Relaxed structures: Bi3Sb2Se2

In Bi3Sb2Se2, a fraction x of the Sb atoms was replaced by As. Every composition used one cell of 14 atoms with 4 of these sites, and the atoms and the lattice relaxed.

Bi3Sb2Se2 (P-1), relaxed in PBEsol (VASP):
{"group": "P-1", "cell": {"a": 4.309, "b": 7.351, "c": 7.608, "alpha": 108.84, "beta": 106.43, "gamma": 90.15}, "sites": [["Bi", "1a", 0, 0, 0], ["Bi", "2i", 0.2879, 0.3022, 0.5764], ["Sb", "2i", 0.0895, 0.4522, 0.1804], ["Se", "2i", 0.3605, 0.9841, 0.7207]]}

Bi3Sb2Se2 (P-1), relaxed in r2SCAN (VASP):
{"group": "P-1", "cell": {"a": 4.335, "b": 7.477, "c": 7.752, "alpha": 109.09, "beta": 106.22, "gamma": 90.06}, "sites": [["Bi", "1a", 0, 0, 0], ["Bi", "2i", 0.2943, 0.3069, 0.5889], ["Sb", "2i", 0.0878, 0.4515, 0.1762], ["Se", "2i", 0.3641, 0.9948, 0.728]]}

Bi6Sb3AsSe4 (P1), relaxed in r2SCAN (VASP):
14
Lattice="7.4409 -2.1515 -0.0207 -2.5053 4.3003 6.928 -2.5049 -4.3043 6.9308" pbc="T T T"
Bi 0 0.015 0.087
Bi 3.643 -0.026 2.128
As 0.158 0.011 3.154
Sb 4.941 -2.146 3.749
Bi 1.286 -2.046 4.691
Bi 1.262 2.059 4.752
Se 2.881 -4.316 6.807
Bi 4.915 -2.175 6.91
Se 2.912 0.006 6.866
Se -0.485 -2.143 6.957
Se -0.507 2.138 6.987
Bi 1.137 0.013 9.081
Sb -2.368 -0.007 10.065
Sb 2.25 -2.165 10.771

Bi3SbAsSe2 (P-1), relaxed in r2SCAN (VASP):
{"group": "P-1", "cell": {"a": 7.764, "b": 8.407, "c": 8.411, "alpha": 60.84, "beta": 81.66, "gamma": 65.0}, "sites": [["As", "2i", 0.1706, 0.2318, 0.3212], ["Bi", "1a", 0, 0, 0], ["Bi", "1g", 0, 0.5, 0.5], ["Bi", "2i", 0.3944, 0.3058, 0.0216], ["Bi", "2i", 0.3956, 0.8178, 0.4978], ["Sb", "2i", 0.1482, 0.7355, 0.806], ["Se", "2i", 0.2753, 0.1774, 0.8156], ["Se", "2i", 0.2815, 0.6698, 0.3098]]}

Bi6SbAs3Se4 (P1), relaxed in r2SCAN (VASP) (doubtful: this method may have relaxed the cell to another structure than the given one):
14
Lattice="7.6607 -2.3125 -0.1878 -2.7666 4.4973 6.8151 -2.5365 -3.9632 6.5566" pbc="T T T"
Bi 3.721 -0.421 2.26
As -0.182 0.304 3.056
As 5.173 -2.396 3.517
Bi 1.262 -1.709 4.278
Se 3.038 -4.202 6.289
Se 2.826 0.071 6.433
Bi 5.081 -6.159 6.453
Bi -2.626 0.157 6.696
Se -0.611 2.399 6.731
Se -0.581 -1.806 6.861
Bi 1.177 0.139 8.642
As -2.651 0.526 9.643
Sb 2.483 -2.013 10.197
Bi -1.491 -1.57 11.101

Bi3As2Se2 (P-1), relaxed in PBEsol (VASP):
{"group": "P-1", "cell": {"a": 4.17, "b": 6.886, "c": 7.605, "alpha": 70.71, "beta": 74.11, "gamma": 90.0}, "sites": [["As", "2i", 0.0749, 0.4548, 0.851], ["Bi", "1a", 0, 0, 0], ["Bi", "2i", 0.3029, 0.3329, 0.3932], ["Se", "2i", 0.3543, 0.9658, 0.2917]]}

Bi3As2Se2 (P-1), relaxed in r2SCAN (VASP):
{"group": "P-1", "cell": {"a": 4.181, "b": 7.017, "c": 7.793, "alpha": 110.1, "beta": 105.47, "gamma": 90.09}, "sites": [["As", "2i", 0.0707, 0.4536, 0.1426], ["Bi", "1a", 0, 0, 0], ["Bi", "2i", 0.3111, 0.3353, 0.6202], ["Se", "2i", 0.3579, 0.9732, 0.7147]]}
